Trigonal AgCu3Al3 from first principles

The starting structure is that of Al (Fm-3m), with 3/7 of the Al replaced by Cu and 1/7 of the Al replaced by Ag in one ordered arrangement.

Method
The geometry is from r2SCAN (our DFT code, 500 eV cutoff) under symmetry constraints. Single-point runs followed with the hybrid HSE06 (our DFT code). Values from PBEsol (our DFT code) and the machine-learned potential PET-MAD-S 1.6 follow a separate relaxation.

Computing times, on virtual CPUs of a shared AMD EPYC server
Method | k-points | One run
r2SCAN (our DFT code) | 14×14×14 | 84 s on 4 CPUs
r2SCAN (VASP) | 14×14×14 | not given
PBEsol (our DFT code) | 14×14×14 | 88 s on 2 CPUs
mBEEF (VASP) | 14×14×14 | not given
r2SCAN+SOC (our DFT code) | 14×14×14 | 2.7 min on 4 CPUs
HSE06 (our DFT code) | 13×13×13 | 1.8 min on 16 CPUs
PET-MAD-S 1.6 | n/a | under 1 s on 1 CPU
One run is the wall time to compute the 7-atom cell from scratch, at fixed geometry with those k-points, plus any analysis of its bands, orbitals and charges, which differs between methods.

HSE06 tends to make a metal's bands too wide and its moments too large, so a GGA is often nearer to measurement. The density of states is a broadened average over interpolated bands, and can be 20% or more from the value at the Fermi level itself.

Structure
The crystal is trigonal (R3m). Its primitive cell in POSCAR format:
AgCu3Al3
1.0
1.3755 2.3824 0
-1.3755 2.3824 0
0 -1.5883 15.1786
Al Cu Ag
3 3 1
Direct
0.9929 0.9929 0.9787
0.4299 0.4299 0.2896
0.7114 0.7114 0.1341
0.2821 0.2821 0.8463
0.5723 0.5723 0.7169
0.8634 0.8634 0.5903
0.1481 0.1481 0.4442

Properties
Property | Method and value
Formation energy (eV/atom) | r2SCAN gives 0.038, PBEsol gives 0.028, PET-MAD-S 1.6 gives 0.038
Volume per atom (Å³) | r2SCAN gives 14.21, PBEsol gives 14.12, PET-MAD-S 1.6 gives 14.24
Bulk modulus (GPa) | PET-MAD-S 1.6 gives 104
Density of states at E_F (states/eV per atom) | r2SCAN gives 0.29, HSE06 gives 0.22, PBEsol gives 0.31
Highest phonon at Γ (cm⁻¹) | PBEsol gives 312, PET-MAD-S 1.6 gives 334

It has no band gap in r2SCAN. It has none in HSE06 either.

Stability
At 0 K, PBEsol finds no imaginary vibration at the zone centre. In r2SCAN it is unstable against its elements.